Relaxed structures: Zn2HfO4

One point defect at a time was put into Zn2HfO4: O vacancy; Zn vacancy. The perfect cell has 28 atoms. Its lattice was held, and the atoms relaxed.

A neutral O vacancy in Zn2HfO4 (Fd-3m), 28-atom cell, relaxed in PBE (VASP):
27
Lattice="0 -4.3818 -4.3818 0 -4.3818 4.3818 -8.7636 0 0" pbc="T T T"
Hf -0.019 -4.318 -4.318
Zn -5.461 -5.408 -3.267
O -3.309 -5.398 -3.32
O -5.576 -3.311 -3.311
Zn -2.728 -3.318 -3.318
Hf -6.611 -2.155 -2.155
O -5.553 -5.538 -1.156
Zn -7.685 -5.494 -1.112
O -1.058 -5.483 -1.102
O -7.778 -3.364 -1.103
Zn -1.122 -3.279 -1.127
O -3.249 -3.219 -1.1
Zn -3.346 -1.107 -1.107
O -1.098 -1.07 -1.07
O -3.309 -7.702 -1.016
Zn -5.461 -7.649 -1.026
O -5.437 -1.017 -1.017
Hf -4.402 -4.391 -0.009
O -7.778 -5.485 1.018
O -1.049 -3.379 1.003
Zn -1.122 -5.508 1.103
Zn -7.682 -3.3 1.082
O -5.548 -3.256 1.126
O -7.672 -1.154 1.101
O -3.249 -5.482 1.163
Hf -2.195 -2.237 2.145
O -7.672 -3.281 3.227

A neutral Zn vacancy in Zn2HfO4 (Fd-3m), 28-atom cell, spin-polarized, relaxed in PBE (VASP):
{"group": "P2/m", "cell": {"a": 6.197, "b": 6.197, "c": 8.764, "beta": 90.0}, "sites": [["Hf", "2m", 0.2482, 0, 0.3857], ["Hf", "2n", 0.2632, 0.5, 0.123], ["O", "2m", 0.0237, 0, 0.7228], ["O", "2m", 0.4982, 0, 0.7505], ["O", "2n", 0.0055, 0.5, 0.7501], ["O", "2n", 0.4848, 0.5, 0.7377], ["O", "4o", 0.2527, 0.2692, 0.5089], ["O", "4o", 0.2763, 0.2495, 0.9882], ["Zn", "1d", 0.5, 0, 0], ["Zn", "1f", 0, 0.5, 0.5], ["Zn", "1h", 0.5, 0.5, 0.5], ["Zn", "4o", 0.2397, 0.2465, 0.7567]]}
